Relaxed structures: SiC

In strained SiC, one Si atom in 16 was replaced by Al or Ga. All runs used one cell of 32 atoms, in which the atoms and the lattice normal to the strained plane relaxed.

Al substituting for Si in SiC (Imm2), under -3% of biaxial strain in the (110) plane, 1 in 16, relaxed in PBEsol (VASP):
{"group": "Fmm2", "cell": {"a": 11.96, "b": 12.559, "c": 8.457}, "sites": [["Al", "4a", 0, 0, 0.9956], ["C", "8c", 0, 0.1241, 0.377], ["C", "8c", 0, 0.1313, 0.8721], ["C", "8d", 0.1241, 0, 0.6274], ["C", "8d", 0.1305, 0, 0.1331], ["C", "16e", 0.1254, 0.2496, 0.1259], ["C", "16e", 0.2497, 0.1254, 0.8775], ["Si", "4a", 0, 0, 0.4975], ["Si", "8b", 0.25, 0.25, 0.4983], ["Si", "8c", 0, 0.2492, 0.4974], ["Si", "8d", 0.2499, 0, 0.4985], ["Si", "16e", 0.1247, 0.1258, 0.7481], ["Si", "16e", 0.1251, 0.1248, 0.2482]]}

Ga substituting for Si in SiC (Imm2), under -3% of biaxial strain in the (110) plane, 1 in 16, relaxed in PBEsol (VASP) (doubtful):
{"group": "Fmm2", "cell": {"a": 11.96, "b": 12.565, "c": 8.457}, "sites": [["C", "8c", 0, 0.124, 0.3769], ["C", "8c", 0, 0.132, 0.8711], ["C", "8d", 0.1241, 0, 0.6274], ["C", "8d", 0.1313, 0, 0.1343], ["C", "16e", 0.1254, 0.2494, 0.1258], ["C", "16e", 0.2494, 0.1254, 0.8777], ["Ga", "4a", 0, 0, 0.9951], ["Si", "4a", 0, 0, 0.4975], ["Si", "8b", 0.25, 0.25, 0.4984], ["Si", "8c", 0, 0.2489, 0.4975], ["Si", "8d", 0.2497, 0, 0.4984], ["Si", "16e", 0.1249, 0.1259, 0.7476], ["Si", "16e", 0.1253, 0.125, 0.2486]]}
